Relaxed structures: In5N3As2

In In5N3As2, every In atom was replaced by Al or Ga. Each began in the structure of In5N3As2, and the atoms and the lattice relaxed within its symmetry.

In5N3As2 (C2), relaxed in r2SCAN+D3(BJ)-ATM+SOC:
{"group": "C2", "cell": {"a": 11.913, "b": 5.426, "c": 8.461, "beta": 134.15}, "sites": [["As", "4c", 0.1971, 0.4498, 0.6078], ["In", "2b", 0, 0.7904, 0.5], ["In", "4c", 0.0641, 0.1945, 0.2542], ["In", "4c", 0.1833, 0.664, 0.0606], ["N", "2a", 0, 0.445, 0], ["N", "4c", 0.1133, 0.949, 0.8195]]}

Al5N3As2 (C2), relaxed in PBEsol:
{"group": "C2", "cell": {"a": 10.674, "b": 4.864, "c": 7.632, "beta": 133.91}, "sites": [["Al", "2b", 0, 0.8135, 0.5], ["Al", "4c", 0.053, 0.1901, 0.2376], ["Al", "4c", 0.1816, 0.6601, 0.0544], ["As", "4c", 0.1941, 0.4474, 0.603], ["N", "2a", 0, 0.4434, 0], ["N", "4c", 0.1172, 0.9489, 0.8256]]}

Al5N3As2 (C2), relaxed in r2SCAN+D3(BJ)-ATM+SOC:
{"group": "C2", "cell": {"a": 10.679, "b": 4.853, "c": 7.624, "beta": 134.13}, "sites": [["Al", "2b", 0, 0.8072, 0.5], ["Al", "4c", 0.0534, 0.1912, 0.2389], ["Al", "4c", 0.1824, 0.6613, 0.056], ["As", "4c", 0.1959, 0.448, 0.6038], ["N", "2a", 0, 0.443, 0], ["N", "4c", 0.1166, 0.9493, 0.8243]]}

Ga5N3As2 (C2), relaxed in r2SCAN:
{"group": "C2", "cell": {"a": 10.963, "b": 4.957, "c": 7.789, "beta": 134.42}, "sites": [["As", "4c", 0.1981, 0.4512, 0.6053], ["Ga", "2b", 0, 0.7901, 0.5], ["Ga", "4c", 0.0592, 0.1941, 0.248], ["Ga", "4c", 0.1855, 0.6638, 0.0634], ["N", "2a", 0, 0.4446, 0], ["N", "4c", 0.1143, 0.9486, 0.821]]}

Ga5N3As2 (C2), relaxed in PBEsol:
{"group": "C2", "cell": {"a": 10.924, "b": 4.955, "c": 7.767, "beta": 134.24}, "sites": [["As", "4c", 0.1969, 0.4509, 0.6046], ["Ga", "2b", 0, 0.7939, 0.5], ["Ga", "4c", 0.0589, 0.1934, 0.2472], ["Ga", "4c", 0.1849, 0.663, 0.0623], ["N", "2a", 0, 0.4449, 0], ["N", "4c", 0.1147, 0.9483, 0.8218]]}

Ga5N3As2 (C2), relaxed in r2SCAN+D3(BJ)-ATM+SOC:
{"group": "C2", "cell": {"a": 10.93, "b": 4.943, "c": 7.767, "beta": 134.42}, "sites": [["As", "4c", 0.198, 0.4511, 0.6053], ["Ga", "2b", 0, 0.7905, 0.5], ["Ga", "4c", 0.0592, 0.194, 0.248], ["Ga", "4c", 0.1853, 0.6637, 0.0631], ["N", "2a", 0, 0.4448, 0], ["N", "4c", 0.1144, 0.9485, 0.8212]]}
